Relaxed structures: Mg3La4Y

Films of Mg3La4Y with (110) faces were cut to different thicknesses. Each has the bulk's composition, and bare surfaces. Indices refer to the conventional cell of the ordered crystal (P4/mmm). The in-plane lattice was held at the bulk's, and all atoms relaxed.

The (110) surface of Mg3La4Y (P4/mmm), 5.4 Å film, relaxed in r2SCAN:
16
Lattice="16.6635 0 0 0 5.5992 0 0 0 15.7241" pbc="T T F"
Mg 4.539 0 5.995
Mg 8.332 0 5.996
Mg 12.124 0 5.995
Y 0 0 6.724
La 2.671 2.8 6.883
La 13.992 2.8 6.883
La 6.428 2.8 7.012
La 10.235 2.8 7.012
La 6.428 0 8.713
La 10.235 0 8.713
La 2.671 0 8.841
La 13.992 0 8.841
Y 0 2.8 9
Mg 4.539 2.8 9.729
Mg 8.332 2.8 9.728
Mg 12.124 2.8 9.729

The (110) surface of Mg3La4Y (P4/mmm), 5.4 Å film, relaxed in PBEsol:
16
Lattice="16.6036 0 0 0 5.4483 0 0 0 15.7241" pbc="T T F"
Mg 4.491 0 6.006
Mg 8.302 0 6.044
Mg 12.113 0 6.006
Y 0 0 6.71
La 2.627 2.724 6.924
La 13.976 2.724 6.924
La 6.371 2.724 7.024
La 10.233 2.724 7.024
La 6.371 0 8.7
La 10.233 0 8.7
La 2.627 0 8.8
La 13.976 0 8.8
Y 0 2.724 9.014
Mg 4.491 2.724 9.718
Mg 8.302 2.724 9.68
Mg 12.113 2.724 9.718

The (110) surface of Mg3La4Y (P4/mmm), 8.2 Å film, relaxed in r2SCAN:
24
Lattice="16.6635 0 0 0 5.5992 0 0 0 18.4481" pbc="T T F"
Mg 4.37 0 6.425
Mg 12.293 0 6.425
Mg 8.332 0 6.5
La 2.483 2.8 6.537
La 6.35 2.8 6.457
La 10.313 2.8 6.457
La 14.181 2.8 6.537
Y 0 0 6.948
La 2.416 0 9.224
La 6.304 0 9.224
La 10.36 0 9.224
La 14.248 0 9.224
Y 0 2.8 9.224
Mg 4.433 2.8 9.224
Mg 8.332 2.8 9.224
Mg 12.231 2.8 9.224
Y 0 0 11.5
Mg 8.332 0 11.948
La 2.483 2.8 11.912
La 14.181 2.8 11.912
Mg 4.37 0 12.023
Mg 12.293 0 12.023
La 6.35 2.8 11.991
La 10.313 2.8 11.991

The (110) surface of Mg3La4Y (P4/mmm), 8.2 Å film, relaxed in PBEsol:
24
Lattice="16.6036 0 0 0 5.4483 0 0 0 18.4481" pbc="T T F"
Mg 4.356 0 6.504
Mg 8.302 0 6.548
Mg 12.247 0 6.504
La 6.342 2.724 6.514
La 10.262 2.724 6.514
La 2.437 2.724 6.625
La 14.167 2.724 6.625
Y 0 0 6.962
La 2.374 0 9.224
La 6.294 0 9.224
La 10.31 0 9.224
La 14.23 0 9.224
Y 0 2.724 9.224
Mg 4.416 2.724 9.224
Mg 8.302 2.724 9.224
Mg 12.187 2.724 9.224
Y 0 0 11.487
La 2.437 2.724 11.823
La 14.167 2.724 11.823
Mg 4.356 0 11.944
Mg 8.302 0 11.9
Mg 12.247 0 11.944
La 6.342 2.724 11.934
La 10.262 2.724 11.934

The (110) surface of Mg3La4Y (P4/mmm), 10.9 Å film, relaxed in r2SCAN:
32
Lattice="16.6635 0 0 0 5.5992 0 0 0 21.1722" pbc="T T F"
La 6.327 2.8 6.333
La 10.336 2.8 6.333
La 2.416 2.8 6.422
La 14.247 2.8 6.422
Mg 4.325 0 6.53
Mg 8.332 0 6.524
Mg 12.339 0 6.53
Y 0 0 6.836
Y 0 2.8 9.008
Mg 8.332 2.8 9.047
Mg 4.393 2.8 9.1
Mg 12.27 2.8 9.1
La 2.361 0 9.297
La 6.354 0 9.301
La 10.31 0 9.301
La 14.302 0 9.297
La 2.361 2.8 11.876
La 6.354 2.8 11.871
La 10.31 2.8 11.871
La 14.302 2.8 11.876
Mg 4.393 0 12.072
Mg 8.332 0 12.125
Mg 12.27 0 12.072
Y 0 0 12.164
Y 0 2.8 14.336
Mg 4.325 2.8 14.642
Mg 8.332 2.8 14.649
Mg 12.339 2.8 14.642
La 2.416 0 14.75
La 14.247 0 14.75
La 6.327 0 14.839
La 10.336 0 14.839

The (110) surface of Mg3La4Y (P4/mmm), 10.9 Å film, relaxed in PBEsol:
32
Lattice="16.6036 0 0 0 5.4483 0 0 0 21.1722" pbc="T T F"
La 6.324 2.724 6.454
La 10.28 2.724 6.454
Mg 4.309 0 6.586
Mg 8.302 0 6.552
Mg 12.294 0 6.586
La 2.369 2.724 6.587
La 14.235 2.724 6.587
Y 0 0 6.958
Y 0 2.724 9.15
Mg 8.302 2.724 9.147
Mg 4.405 2.724 9.178
Mg 12.198 2.724 9.178
La 2.373 0 9.323
La 6.342 0 9.27
La 10.262 0 9.27
La 14.231 0 9.323
La 2.373 2.724 11.85
La 14.231 2.724 11.85
La 6.342 2.724 11.902
La 10.262 2.724 11.902
Y 0 0 12.022
Mg 4.405 0 11.994
Mg 8.302 0 12.026
Mg 12.198 0 11.994
Y 0 2.724 14.214
La 2.369 0 14.585
La 14.235 0 14.585
Mg 4.309 2.724 14.586
Mg 8.302 2.724 14.621
Mg 12.294 2.724 14.586
La 6.324 0 14.718
La 10.28 0 14.718

The (110) surface of Mg3La4Y (P4/mmm), 13.6 Å film, relaxed in r2SCAN:
40
Lattice="16.6635 0 0 0 5.5992 0 0 0 23.8963" pbc="T T F"
La 6.311 2.8 6.344
La 10.353 2.8 6.344
Mg 4.282 0 6.446
Mg 8.332 0 6.377
Mg 12.381 0 6.446
La 2.408 2.8 6.448
La 14.255 2.8 6.448
Y 0 0 6.879
La 6.347 0 9.145
La 10.316 0 9.145
Y 0 2.8 9.097
Mg 4.4 2.8 9.133
Mg 8.332 2.8 9.068
Mg 12.264 2.8 9.133
La 2.364 0 9.258
La 14.299 0 9.258
Y 0 0 11.948
Mg 4.448 0 11.948
Mg 8.332 0 11.948
Mg 12.216 0 11.948
La 2.47 2.8 11.948
La 6.41 2.8 11.948
La 10.253 2.8 11.948
La 14.193 2.8 11.948
La 2.364 0 14.638
La 14.299 0 14.638
La 6.347 0 14.752
La 10.316 0 14.752
Y 0 2.8 14.799
Mg 4.4 2.8 14.764
Mg 8.332 2.8 14.828
Mg 12.264 2.8 14.764
Y 0 0 17.017
La 2.408 2.8 17.448
La 14.255 2.8 17.448
Mg 4.282 0 17.45
Mg 8.332 0 17.519
Mg 12.381 0 17.45
La 6.311 2.8 17.552
La 10.353 2.8 17.552

The (110) surface of Mg3La4Y (P4/mmm), 13.6 Å film, relaxed in PBEsol:
40
Lattice="16.6036 0 0 0 5.4483 0 0 0 23.8963" pbc="T T F"
Mg 8.302 0 6.476
La 6.294 2.724 6.479
La 10.309 2.724 6.479
Mg 4.265 0 6.577
Mg 12.338 0 6.577
La 2.342 2.724 6.63
La 14.261 2.724 6.63
Y 0 0 7.046
Mg 8.302 2.724 9.145
La 6.337 0 9.195
La 10.266 0 9.195
Y 0 2.724 9.242
Mg 4.393 2.724 9.213
Mg 12.211 2.724 9.213
La 2.356 0 9.342
La 14.247 0 9.342
Y 0 0 11.948
Mg 4.457 0 11.948
Mg 8.302 0 11.948
Mg 12.147 0 11.948
La 2.456 2.724 11.948
La 6.393 2.724 11.948
La 10.21 2.724 11.948
La 14.148 2.724 11.948
La 2.356 0 14.554
La 14.247 0 14.554
La 6.337 0 14.701
La 10.266 0 14.701
Y 0 2.724 14.654
Mg 4.393 2.724 14.683
Mg 12.211 2.724 14.683
Mg 8.302 2.724 14.751
Y 0 0 16.851
Mg 4.265 0 17.319
Mg 12.338 0 17.319
La 2.342 2.724 17.266
La 14.261 2.724 17.266
Mg 8.302 0 17.421
La 6.294 2.724 17.417
La 10.309 2.724 17.417
